Relaxed structures: In3Ga4P3As4

In In3Ga4P3As4, one P atom in 9 (site 2 of 3) was replaced by Si or Se. All runs used one cell of 42 atoms, in which the atoms and the lattice relaxed.

In3Ga4P3As4 (Cm), relaxed in r2SCAN (our DFT code):
{"group": "Cm", "cell": {"a": 7.056, "b": 4.073, "c": 23.533, "beta": 95.73}, "sites": [["As", "2a", 0.1808, 0.5, 0.0424], ["As", "2a", 0.2496, 0, 0.7488], ["As", "2a", 0.3937, 0, 0.181], ["As", "2a", 0.4682, 0.5, 0.9044], ["Ga", "2a", 0.0028, 0, 0.0085], ["Ga", "2a", 0.2157, 0.5, 0.1472], ["Ga", "2a", 0.355, 0.5, 0.5651], ["Ga", "2a", 0.4286, 0, 0.2859], ["In", "2a", 0.0682, 0.5, 0.7046], ["In", "2a", 0.1418, 0, 0.4255], ["In", "2a", 0.2868, 0, 0.8605], ["P", "2a", 0.0318, 0.5, 0.5955], ["P", "2a", 0.1054, 0, 0.3162], ["P", "2a", 0.3215, 0.5, 0.4644]]}

In3Ga4P3As4 (Cm), relaxed in PBEsol (our DFT code):
{"group": "Cm", "cell": {"a": 7.037, "b": 4.061, "c": 23.501, "beta": 95.72}, "sites": [["As", "2a", 0.1809, 0.5, 0.0427], ["As", "2a", 0.2496, 0, 0.7484], ["As", "2a", 0.3939, 0, 0.1816], ["As", "2a", 0.4682, 0.5, 0.9044], ["Ga", "2a", 0.0029, 0, 0.009], ["Ga", "2a", 0.2159, 0.5, 0.1478], ["Ga", "2a", 0.3549, 0.5, 0.5648], ["Ga", "2a", 0.4289, 0, 0.2867], ["In", "2a", 0.0678, 0.5, 0.7034], ["In", "2a", 0.1418, 0, 0.4254], ["In", "2a", 0.2866, 0, 0.8599], ["P", "2a", 0.0317, 0.5, 0.5949], ["P", "2a", 0.1055, 0, 0.3165], ["P", "2a", 0.3215, 0.5, 0.4643]]}

In3Ga4P3As4 (Cm), relaxed in SG4 (VASP):
{"group": "Cm", "cell": {"a": 7.022, "b": 4.052, "c": 23.463, "beta": 95.72}, "sites": [["As", "2a", 0.1805, 0.5, 0.0429], ["As", "2a", 0.2492, 0, 0.7483], ["As", "2a", 0.3941, 0, 0.1818], ["As", "2a", 0.4679, 0.5, 0.9047], ["Ga", "2a", 0.0025, 0, 0.0092], ["Ga", "2a", 0.2161, 0.5, 0.148], ["Ga", "2a", 0.3552, 0.5, 0.5647], ["Ga", "2a", 0.4292, 0, 0.2869], ["In", "2a", 0.0673, 0.5, 0.703], ["In", "2a", 0.1423, 0, 0.4254], ["In", "2a", 0.2861, 0, 0.8598], ["P", "2a", 0.0318, 0.5, 0.5945], ["P", "2a", 0.1058, 0, 0.3164], ["P", "2a", 0.322, 0.5, 0.4643]]}

In3Ga4P3As4 (Cm), relaxed in r2SCAN+D4+SOC (our DFT code):
{"group": "Cm", "cell": {"a": 7.027, "b": 4.056, "c": 23.448, "beta": 95.73}, "sites": [["As", "2a", 0.1808, 0.5, 0.0425], ["As", "2a", 0.2496, 0, 0.7488], ["As", "2a", 0.3937, 0, 0.1811], ["As", "2a", 0.4682, 0.5, 0.9045], ["Ga", "2a", 0.0029, 0, 0.0087], ["Ga", "2a", 0.2157, 0.5, 0.1472], ["Ga", "2a", 0.355, 0.5, 0.5651], ["Ga", "2a", 0.4286, 0, 0.2859], ["In", "2a", 0.0681, 0.5, 0.7044], ["In", "2a", 0.1418, 0, 0.4254], ["In", "2a", 0.2868, 0, 0.8605], ["P", "2a", 0.0318, 0.5, 0.5954], ["P", "2a", 0.1054, 0, 0.3161], ["P", "2a", 0.3215, 0.5, 0.4644]]}

In3Ga4P3As4 (started in Cm), relaxed in HSE06 (our DFT code):
{"group": "R3m", "cell": {"a": 4.079, "c": 70.323}, "sites": [["As", "3a", 0, 0, 0.2495], ["As", "3a", 0, 0, 0.3937], ["As", "3a", 0, 0, 0.6807], ["As", "3a", 0, 0, 0.9679], ["Ga", "3a", 0, 0, 0.0027], ["Ga", "3a", 0, 0, 0.4288], ["Ga", "3a", 0, 0, 0.7157], ["Ga", "3a", 0, 0, 0.8551], ["In", "3a", 0, 0, 0.142], ["In", "3a", 0, 0, 0.2867], ["In", "3a", 0, 0, 0.5682], ["P", "3a", 0, 0, 0.1056], ["P", "3a", 0, 0, 0.5319], ["P", "3a", 0, 0, 0.8215]]}

Si substituting for P (site 2 of 3) in In3Ga4P3As4 (Cm), 1 in 9, relaxed in r2SCAN (our DFT code):
42
Lattice="6.0992 -3.5214 0.0042 6.0995 3.5219 0.0021 -2.0211 1.1669 23.5502" pbc="T T T"
Ga 0 0.001 0.215
Ga 4.065 0 0.217
Ga 8.134 0 0.225
As 4.066 -2.347 1.013
As 2.033 1.173 1.011
As 6.098 1.175 1.005
Ga 4.066 -2.347 3.48
Ga 2.032 1.174 3.478
Ga 6.098 1.175 3.469
As 6.099 -1.168 4.263
As 4.068 2.347 4.262
As 8.128 2.346 4.263
Ga 6.098 -1.167 6.733
Ga 4.072 2.345 6.733
Ga 8.126 2.346 6.733
P -0.001 0.017 7.43
P 4.051 -0.008 7.432
P 8.144 -0.006 7.434
In 4.083 0.001 10.007
In 8.131 0.001 10.009
In 6.107 3.507 10.007
P 2.038 1.173 10.929
Si 6.101 1.173 10.949
P 10.169 1.17 10.933
Ga 4.077 -2.354 13.294
Ga 2.044 1.168 13.292
Ga 6.114 1.166 13.306
P 2.054 -1.174 14.042
P 6.11 -1.191 14.044
P 4.068 2.347 14.04
In 2.058 -1.172 16.573
In 6.11 -1.196 16.575
In 4.065 2.349 16.57
As 4.087 0.001 17.658
As 8.133 0 17.659
As 6.11 3.503 17.658
In 4.081 -0.004 20.263
In 8.142 -0.005 20.264
In 6.111 3.511 20.263
As 4.077 -2.353 21.318
As 2.044 1.167 21.316
As 6.112 1.167 21.327

Si substituting for P (site 2 of 3) in In3Ga4P3As4 (Cm), 1 in 9, relaxed in PBEsol (our DFT code):
42
Lattice="6.0807 -3.5107 0.0051 6.0805 3.5102 0.0025 -2.0123 1.1618 23.4739" pbc="T T T"
Ga 0 0.001 0.214
Ga 4.053 -0.001 0.216
Ga 8.11 -0.002 0.227
As 4.055 -2.34 1.014
As 2.027 1.169 1.011
As 6.079 1.171 1.004
Ga 4.055 -2.34 3.476
Ga 2.027 1.169 3.474
Ga 6.08 1.17 3.463
As 6.081 -1.165 4.259
As 4.057 2.338 4.258
As 8.103 2.337 4.259
Ga 6.081 -1.163 6.725
Ga 4.061 2.336 6.725
Ga 8.101 2.336 6.725
P 0 0.016 7.412
P 4.04 -0.009 7.415
P 8.12 -0.008 7.418
In 4.068 -0.001 9.976
In 8.109 -0.001 9.98
In 6.088 3.498 9.976
P 2.033 1.168 10.891
Si 6.084 1.168 10.914
P 10.139 1.166 10.896
Ga 4.066 -2.347 13.253
Ga 2.039 1.163 13.25
Ga 6.096 1.161 13.269
P 2.048 -1.172 13.988
P 6.093 -1.188 13.991
P 4.058 2.338 13.985
In 2.055 -1.168 16.51
In 6.093 -1.196 16.512
In 4.051 2.342 16.506
As 4.078 0.001 17.594
As 8.107 0 17.595
As 6.091 3.488 17.594
In 4.071 -0.005 20.19
In 8.119 -0.007 20.192
In 6.094 3.497 20.19
As 4.067 -2.347 21.245
As 2.039 1.162 21.243
As 6.095 1.162 21.257

Si substituting for P (site 2 of 3) in In3Ga4P3As4 (Cm), 1 in 9, relaxed in SG4 (VASP):
42
Lattice="6.0677 -3.5032 0.0054 6.0673 3.5025 0.0027 -2.0071 1.1588 23.4503" pbc="T T T"
Ga -0.003 0.004 0.22
Ga 4.04 0.001 0.223
Ga 8.088 0 0.235
As 4.043 -2.333 1.02
As 2.019 1.168 1.017
As 6.063 1.17 1.009
Ga 4.047 -2.335 3.479
Ga 2.023 1.166 3.476
Ga 6.067 1.167 3.465
As 6.069 -1.163 4.261
As 4.049 2.333 4.259
As 8.086 2.331 4.261
Ga 6.069 -1.161 6.724
Ga 4.054 2.33 6.723
Ga 8.085 2.33 6.724
P 0.002 0.016 7.403
P 4.032 -0.01 7.406
P 8.104 -0.009 7.409
In 4.063 -0.003 9.963
In 8.094 -0.003 9.966
In 6.079 3.489 9.963
P 2.031 1.164 10.878
Si 6.074 1.164 10.904
P 10.12 1.161 10.884
Ga 4.061 -2.344 13.234
Ga 2.038 1.158 13.231
Ga 6.087 1.156 13.254
P 2.048 -1.171 13.965
P 6.083 -1.189 13.968
P 4.052 2.331 13.96
In 2.054 -1.164 16.481
In 6.08 -1.197 16.484
In 4.039 2.338 16.476
As 4.071 0.003 17.575
As 8.088 0.001 17.576
As 6.078 3.478 17.575
In 4.061 -0.004 20.168
In 8.1 -0.006 20.169
In 6.078 3.49 20.168
As 4.057 -2.341 21.231
As 2.033 1.16 21.229
As 6.081 1.16 21.244

Si substituting for P (site 2 of 3) in In3Ga4P3As4 (Cm), 1 in 9, relaxed in r2SCAN+D4+SOC (our DFT code):
42
Lattice="6.0756 -3.5077 0.0044 6.0759 3.5083 0.0022 -2.0126 1.162 23.451" pbc="T T T"
Ga 0 0.001 0.215
Ga 4.049 -0.001 0.217
Ga 8.102 0 0.226
As 4.051 -2.338 1.009
As 2.025 1.169 1.007
As 6.074 1.17 1.001
Ga 4.051 -2.338 3.466
Ga 2.025 1.169 3.464
Ga 6.075 1.17 3.454
As 6.075 -1.164 4.244
As 4.053 2.338 4.243
As 8.096 2.337 4.244
Ga 6.074 -1.162 6.705
Ga 4.056 2.336 6.706
Ga 8.094 2.337 6.705
P -0.001 0.017 7.396
P 4.036 -0.008 7.398
P 8.112 -0.006 7.4
In 4.067 0 9.962
In 8.099 0.001 9.964
In 6.084 3.494 9.962
P 2.03 1.169 10.881
Si 6.078 1.168 10.903
P 10.129 1.166 10.885
Ga 4.062 -2.345 13.24
Ga 2.037 1.163 13.238
Ga 6.091 1.161 13.255
P 2.046 -1.17 13.982
P 6.087 -1.187 13.985
P 4.054 2.337 13.979
In 2.05 -1.168 16.505
In 6.087 -1.192 16.507
In 4.049 2.34 16.502
As 4.072 0.001 17.584
As 8.102 0 17.584
As 6.086 3.49 17.584
In 4.066 -0.005 20.179
In 8.111 -0.006 20.18
In 6.088 3.497 20.179
As 4.062 -2.345 21.23
As 2.036 1.162 21.228
As 6.089 1.162 21.239

Si substituting for P (site 2 of 3) in In3Ga4P3As4 (Cm), 1 in 9, relaxed in HSE06 (our DFT code):
42
Lattice="6.1108 -3.5281 -0.0008 6.112 3.5301 -0.0004 -2.0393 1.1774 23.5662" pbc="T T T"
Ga -0.001 0.002 0.2
Ga 4.073 0.001 0.2
Ga 8.149 0.001 0.204
As 4.074 -2.351 0.996
As 2.037 1.177 0.997
As 6.11 1.178 0.99
Ga 4.073 -2.352 3.467
Ga 2.037 1.177 3.468
Ga 6.11 1.178 3.458
As 6.11 -1.171 4.255
As 4.077 2.352 4.257
As 8.145 2.353 4.255
Ga 6.109 -1.169 6.728
Ga 4.08 2.351 6.73
Ga 8.142 2.353 6.728
P -0.001 0.016 7.437
P 4.06 -0.006 7.437
P 8.159 -0.005 7.434
In 4.084 -0.001 10.005
In 8.144 0.004 10
In 6.118 3.523 10.005
P 2.038 1.182 10.941
P 10.181 1.175 10.941
Si 6.107 1.18 10.97
Ga 2.036 1.178 13.321
Ga 6.111 1.178 13.34
Ga 10.184 1.178 13.321
P 2.047 -1.169 14.068
P 6.11 -1.187 14.067
P 4.064 2.359 14.068
In 2.048 -1.167 16.604
In 6.109 -1.189 16.604
In 4.06 2.362 16.605
As 4.084 0.007 17.663
As 8.138 0.007 17.662
As 6.112 3.519 17.663
In 4.073 0.004 20.273
In 8.143 0.004 20.273
In 6.109 3.529 20.273
As 4.072 -2.35 21.309
As 2.035 1.178 21.31
As 6.11 1.179 21.316

Se substituting for P (site 2 of 3) in In3Ga4P3As4 (Cm), 1 in 9, relaxed in r2SCAN (our DFT code):
42
Lattice="6.1552 -3.5537 0.0011 6.1616 3.5648 0.0006 -2.0484 1.1827 23.3911" pbc="T T T"
Ga 0 0 0.225
Ga 4.106 0.004 0.226
Ga 8.212 0.007 0.228
As 4.103 -2.368 0.977
As 2.052 1.188 0.976
As 6.158 1.193 0.976
Ga 4.104 -2.369 3.435
Ga 2.054 1.188 3.434
Ga 6.159 1.192 3.434
As 6.156 -1.179 4.2
As 4.107 2.377 4.199
As 8.211 2.38 4.2
Ga 2.057 -1.183 6.646
Ga 6.159 -1.187 6.647
Ga 4.105 2.378 6.646
P 4.109 0.007 7.336
P 8.207 0.01 7.337
P 6.16 3.56 7.336
In 3.992 -0.065 9.859
In 8.329 -0.061 9.861
In 0.002 0.132 9.859
P 4.104 -2.37 10.891
P 2.055 1.188 10.891
Se 6.159 1.192 10.853
Ga 4.109 -2.372 13.278
Ga 2.06 1.185 13.278
Ga 6.164 1.189 13.411
P 2.063 -1.177 13.946
P 6.157 -1.195 13.947
P 4.1 2.381 13.947
In 2.061 -1.183 16.524
In 6.16 -1.189 16.525
In 4.107 2.377 16.525
As 4.111 0.005 17.529
As 8.209 0.009 17.527
As 6.164 3.559 17.529
In 0.005 -0.003 20.165
In 4.111 0.001 20.165
In 8.215 0.005 20.164
As 4.106 -2.371 21.162
As 2.056 1.187 21.161
As 6.163 1.19 21.164

Se substituting for P (site 2 of 3) in In3Ga4P3As4 (Cm), 1 in 9, relaxed in PBEsol (our DFT code):
42
Lattice="6.1324 -3.5406 0.003 6.1407 3.555 0.0015 -2.0354 1.1752 23.3222" pbc="T T T"
Ga 0.001 -0.001 0.222
Ga 4.092 0.004 0.223
Ga 8.184 0.009 0.226
As 4.087 -2.359 0.977
As 2.045 1.185 0.976
As 6.136 1.191 0.976
Ga 4.09 -2.361 3.433
Ga 2.048 1.184 3.431
Ga 6.139 1.189 3.431
As 6.135 -1.174 4.196
As 4.094 2.37 4.194
As 8.183 2.374 4.196
Ga 2.052 -1.179 6.64
Ga 6.138 -1.183 6.642
Ga 4.092 2.371 6.64
P 4.096 0.008 7.318
P 8.178 0.012 7.321
P 6.14 3.549 7.318
In 3.982 -0.064 9.834
In 8.302 -0.06 9.837
In 0.005 0.128 9.833
Se 6.141 1.188 10.824
P 4.091 -2.362 10.863
P 2.05 1.183 10.862
Ga 4.097 -2.365 13.244
Ga 2.055 1.18 13.242
Ga 6.145 1.185 13.37
P 2.057 -1.174 13.903
P 6.137 -1.189 13.904
P 4.088 2.373 13.903
In 2.057 -1.181 16.466
In 6.143 -1.186 16.468
In 4.099 2.367 16.466
As 4.1 0.004 17.473
As 8.184 0.009 17.473
As 6.146 3.548 17.473
In 4.102 -0.001 20.097
In 8.192 0.004 20.097
In 6.151 3.548 20.097
As 4.096 -2.365 21.097
As 2.054 1.181 21.095
As 6.146 1.185 21.098

Se substituting for P (site 2 of 3) in In3Ga4P3As4 (Cm), 1 in 9, relaxed in SG4 (VASP):
42
Lattice="6.1255 -3.5366 0.0015 6.132 3.5477 0.0007 -2.0375 1.1763 23.274" pbc="T T T"
Ga 0 0 0.232
Ga 4.086 0.004 0.233
Ga 8.172 0.007 0.235
As 4.083 -2.356 0.977
As 2.042 1.183 0.976
As 6.128 1.187 0.976
Ga 4.084 -2.358 3.429
Ga 2.044 1.182 3.429
Ga 6.13 1.186 3.428
As 6.127 -1.174 4.188
As 4.088 2.365 4.187
As 8.172 2.369 4.188
Ga 2.049 -1.177 6.63
Ga 6.13 -1.183 6.631
Ga 4.084 2.368 6.63
P 4.091 0.008 7.299
P 8.166 0.01 7.3
P 6.131 3.542 7.299
In 3.972 -0.066 9.809
In 8.291 -0.061 9.811
In 0.003 0.134 9.808
P 4.085 -2.359 10.84
P 2.045 1.182 10.839
Se 6.13 1.186 10.798
Ga 4.089 -2.361 13.214
Ga 2.05 1.179 13.213
Ga 6.135 1.184 13.341
P 2.054 -1.172 13.862
P 6.128 -1.189 13.863
P 4.081 2.369 13.863
In 2.051 -1.178 16.421
In 6.132 -1.184 16.422
In 4.089 2.364 16.421
As 4.092 0.004 17.433
As 8.171 0.008 17.432
As 6.135 3.542 17.433
In 0.006 -0.004 20.055
In 4.092 0.001 20.055
In 8.177 0.004 20.055
As 4.087 -2.36 21.059
As 2.048 1.181 21.058
As 6.134 1.184 21.061

Se substituting for P (site 2 of 3) in In3Ga4P3As4 (Cm), 1 in 9, relaxed in r2SCAN+D4+SOC (our DFT code):
42
Lattice="6.1318 -3.5402 0.0006 6.137 3.5492 0.0003 -2.0421 1.179 23.2937" pbc="T T T"
Ga 0 0 0.229
Ga 4.09 0.003 0.229
Ga 8.18 0.006 0.231
As 4.087 -2.359 0.973
As 2.045 1.183 0.973
As 6.134 1.187 0.972
Ga 4.088 -2.36 3.422
Ga 2.046 1.183 3.422
Ga 6.135 1.186 3.421
As 6.133 -1.176 4.182
As 4.091 2.366 4.181
As 8.179 2.369 4.182
Ga 2.049 -1.178 6.619
Ga 6.135 -1.183 6.619
Ga 4.088 2.368 6.619
P 4.094 0.007 7.302
P 8.174 0.009 7.304
P 6.136 3.544 7.302
In 3.976 -0.064 9.816
In 8.295 -0.061 9.818
In 0.002 0.132 9.816
P 4.088 -2.36 10.845
P 2.046 1.183 10.845
Se 6.134 1.187 10.807
Ga 4.092 -2.363 13.223
Ga 2.05 1.18 13.222
Ga 6.138 1.184 13.355
P 2.055 -1.172 13.884
P 6.132 -1.191 13.885
P 4.082 2.372 13.885
In 2.051 -1.178 16.452
In 6.135 -1.185 16.452
In 4.089 2.367 16.452
As 4.094 0.005 17.456
As 8.176 0.008 17.454
As 6.138 3.544 17.456
In 0.003 -0.002 20.081
In 4.093 0.002 20.081
In 8.181 0.005 20.08
As 4.089 -2.361 21.076
As 2.047 1.183 21.076
As 6.137 1.185 21.078

Se substituting for P (site 2 of 3) in In3Ga4P3As4 (Cm), 1 in 9, relaxed in HSE06 (our DFT code):
42
Lattice="6.1598 -3.5563 -0.0004 6.1604 3.5575 -0.0002 -2.0543 1.1861 23.4418" pbc="T T T"
Ga 0 0 0.206
Ga 4.107 0 0.206
Ga 8.214 0.001 0.206
As 4.106 -2.371 0.972
As 2.053 1.186 0.972
As 6.16 1.186 0.972
Ga 4.106 -2.371 3.437
Ga 2.053 1.186 3.437
Ga 6.16 1.186 3.436
As 6.16 -1.184 4.216
As 4.107 2.371 4.216
As 8.213 2.372 4.216
Ga 2.057 -1.182 6.675
Ga 6.159 -1.19 6.675
Ga 4.102 2.375 6.675
P 4.11 0.003 7.376
P 8.21 0.003 7.375
P 6.16 3.554 7.376
In 3.99 -0.067 9.899
In 8.329 -0.066 9.898
In 0 0.135 9.899
P 4.106 -2.371 10.917
P 2.053 1.187 10.918
Se 6.159 1.187 10.878
Ga 4.106 -2.371 13.313
Ga 2.053 1.186 13.313
Ga 6.16 1.187 13.444
P 2.061 -1.18 13.981
P 6.159 -1.194 13.98
P 4.098 2.377 13.981
In 2.057 -1.183 16.552
In 6.16 -1.19 16.552
In 4.102 2.375 16.553
As 4.109 0.003 17.556
As 8.21 0.003 17.556
As 6.16 3.554 17.556
In -0.001 0 20.189
In 4.106 0.001 20.189
In 8.212 0.001 20.189
As 4.105 -2.37 21.187
As 2.052 1.186 21.187
As 6.159 1.187 21.188
